Relaxed structures: GaSb

In GaSb, a fraction x of the Sb atoms was replaced by As. Every composition used one cell of 12 atoms with 6 of these sites, and the atoms and the lattice relaxed.

GaSb (C2/m), relaxed in r2SCAN (our DFT code):
{"group": "C2/m", "cell": {"a": 7.525, "b": 4.344, "c": 7.545, "beta": 109.43}, "sites": [["Ga", "4i", 0.0578, 0, 0.1731], ["Sb", "4i", 0.0664, 0.5, 0.6991]]}

GaSb (C2/m), relaxed in PBEsol (our DFT code):
{"group": "C2/m", "cell": {"a": 7.497, "b": 4.328, "c": 7.525, "beta": 109.44}, "sites": [["Ga", "4i", 0.0578, 0, 0.1732], ["Sb", "4i", 0.0663, 0.5, 0.6993]]}

GaSb (C2/m), relaxed in HSE06 (our DFT code):
{"group": "C2/m", "cell": {"a": 7.533, "b": 4.35, "c": 7.558, "beta": 109.4}, "sites": [["Ga", "4i", 0.058, 0, 0.1741], ["Sb", "4i", 0.0659, 0.5, 0.6975]]}

GaSb (C2/m), relaxed in LDA (CP2K):
{"group": "C2/m", "cell": {"a": 7.43, "b": 4.289, "c": 7.46, "beta": 109.45}, "sites": [["Ga", "4i", 0.0577, 0, 0.173], ["Sb", "4i", 0.0665, 0.5, 0.6998]]}

Ga3Sb2As (P-1), relaxed in r2SCAN (our DFT code):
{"group": "P-1", "cell": {"a": 7.329, "b": 7.329, "c": 7.365, "alpha": 70.69, "beta": 80.48, "gamma": 60.03}, "sites": [["As", "2i", 0.331, 0.9001, 0.3003], ["Ga", "2i", 0.0131, 0.9414, 0.1765], ["Ga", "2i", 0.3397, 0.2548, 0.1787], ["Ga", "2i", 0.3532, 0.3752, 0.8239], ["Sb", "2i", 0.0001, 0.4345, 0.7013], ["Sb", "2i", 0.3313, 0.7727, 0.6828]]}

Ga3Sb2As (P-1), relaxed in PBEsol (our DFT code):
{"group": "P-1", "cell": {"a": 7.305, "b": 7.306, "c": 7.348, "alpha": 80.48, "beta": 70.68, "gamma": 60.04}, "sites": [["As", "2i", 0.3998, 0.8312, 0.3004], ["Ga", "2i", 0.1244, 0.1467, 0.176], ["Ga", "2i", 0.2453, 0.1604, 0.8212], ["Ga", "2i", 0.4414, 0.5134, 0.1765], ["Sb", "2i", 0.0655, 0.4998, 0.2983], ["Sb", "2i", 0.2729, 0.8311, 0.6834]]}

Ga3Sb2As (P-1), relaxed in HSE06 (our DFT code):
{"group": "P-1", "cell": {"a": 7.341, "b": 7.342, "c": 7.382, "alpha": 80.49, "beta": 70.71, "gamma": 60.03}, "sites": [["As", "2i", 0.3997, 0.831, 0.3021], ["Ga", "2i", 0.1244, 0.1472, 0.1771], ["Ga", "2i", 0.2449, 0.1604, 0.8206], ["Ga", "2i", 0.4412, 0.5128, 0.1775], ["Sb", "2i", 0.0652, 0.4999, 0.3002], ["Sb", "2i", 0.273, 0.8313, 0.6813]]}

Ga2SbAs (Cm), relaxed in r2SCAN (our DFT code):
{"group": "Cm", "cell": {"a": 7.235, "b": 12.53, "c": 7.284, "beta": 109.32}, "sites": [["As", "2a", 0.0656, 0.5, 0.7015], ["As", "4b", 0.4343, 0.3333, 0.3002], ["Ga", "2a", 0.0453, 0, 0.1798], ["Ga", "2a", 0.425, 0.5, 0.8215], ["Ga", "4b", 0.0685, 0.3267, 0.1816], ["Ga", "4b", 0.4483, 0.1601, 0.8238], ["Sb", "2a", 0.4385, 0, 0.3176], ["Sb", "4b", 0.0616, 0.1667, 0.6843]]}

Ga2SbAs (Cm), relaxed in PBEsol (our DFT code):
{"group": "Cm", "cell": {"a": 7.214, "b": 12.492, "c": 7.267, "beta": 109.31}, "sites": [["As", "2a", 0.4343, 0, 0.2988], ["As", "4b", 0.0659, 0.1666, 0.7001], ["Ga", "2a", 0.0748, 0, 0.1784], ["Ga", "2a", 0.4546, 0.5, 0.8201], ["Ga", "4b", 0.0517, 0.3401, 0.176], ["Ga", "4b", 0.4315, 0.1735, 0.8182], ["Sb", "2a", 0.0617, 0.5, 0.6833], ["Sb", "4b", 0.4383, 0.3332, 0.3153]]}

Ga2SbAs (Cm), relaxed in HSE06 (our DFT code):
{"group": "Cm", "cell": {"a": 7.248, "b": 12.555, "c": 7.303, "beta": 109.29}, "sites": [["As", "2a", 0.0652, 0.5, 0.6997], ["As", "4b", 0.4347, 0.3333, 0.3019], ["Ga", "2a", 0.0457, 0, 0.1807], ["Ga", "2a", 0.4252, 0.5, 0.8207], ["Ga", "4b", 0.0684, 0.3268, 0.1824], ["Ga", "4b", 0.4481, 0.1602, 0.8228], ["Sb", "2a", 0.4388, 0, 0.319], ["Sb", "4b", 0.0613, 0.1667, 0.6829]]}

Ga2SbAs (Cm), relaxed in LDA (CP2K):
{"group": "Cm", "cell": {"a": 7.158, "b": 12.395, "c": 7.21, "beta": 109.32}, "sites": [["As", "2a", 0.0663, 0.5, 0.7023], ["As", "4b", 0.4337, 0.3334, 0.2992], ["Ga", "2a", 0.0461, 0, 0.1797], ["Ga", "2a", 0.4264, 0.5, 0.822], ["Ga", "4b", 0.0677, 0.327, 0.1813], ["Ga", "4b", 0.448, 0.1604, 0.8241], ["Sb", "2a", 0.4382, 0, 0.3166], ["Sb", "4b", 0.062, 0.1668, 0.6852]]}

Ga6SbAs5 (Cm), relaxed in r2SCAN (our DFT code):
{"group": "Cm", "cell": {"a": 7.043, "b": 12.201, "c": 7.106, "beta": 109.24}, "sites": [["As", "2a", 0.1013, 0, 0.2981], ["As", "4b", 0.1055, 0.3344, 0.3175], ["As", "4b", 0.228, 0.3344, 0.6845], ["Ga", "2a", 0.1214, 0.5, 0.8192], ["Ga", "2a", 0.2292, 0.5, 0.1854], ["Ga", "4b", 0.0977, 0.1767, 0.8179], ["Ga", "4b", 0.2288, 0.1699, 0.1855], ["Sb", "2a", 0.228, 0, 0.6865]]}

GaAs (C2/m), relaxed in r2SCAN (our DFT code):
{"group": "C2/m", "cell": {"a": 6.945, "b": 4.009, "c": 7.025, "beta": 109.24}, "sites": [["As", "4i", 0.0615, 0.5, 0.6842], ["Ga", "4i", 0.0618, 0, 0.1857]]}

GaAs (C2/m), relaxed in PBEsol (our DFT code):
{"group": "C2/m", "cell": {"a": 6.932, "b": 4.001, "c": 7.015, "beta": 109.24}, "sites": [["As", "4i", 0.0616, 0.5, 0.6848], ["Ga", "4i", 0.0618, 0, 0.1855]]}

GaAs (C2/m), relaxed in HSE06 (our DFT code):
{"group": "C2/m", "cell": {"a": 6.964, "b": 4.022, "c": 7.049, "beta": 109.23}, "sites": [["As", "4i", 0.061, 0.5, 0.6829], ["Ga", "4i", 0.0621, 0, 0.1864]]}

GaAs (C2/m), relaxed in LDA (CP2K):
{"group": "C2/m", "cell": {"a": 6.884, "b": 3.974, "c": 6.965, "beta": 109.25}, "sites": [["As", "4i", 0.0621, 0.5, 0.6855], ["Ga", "4i", 0.0615, 0, 0.185]]}
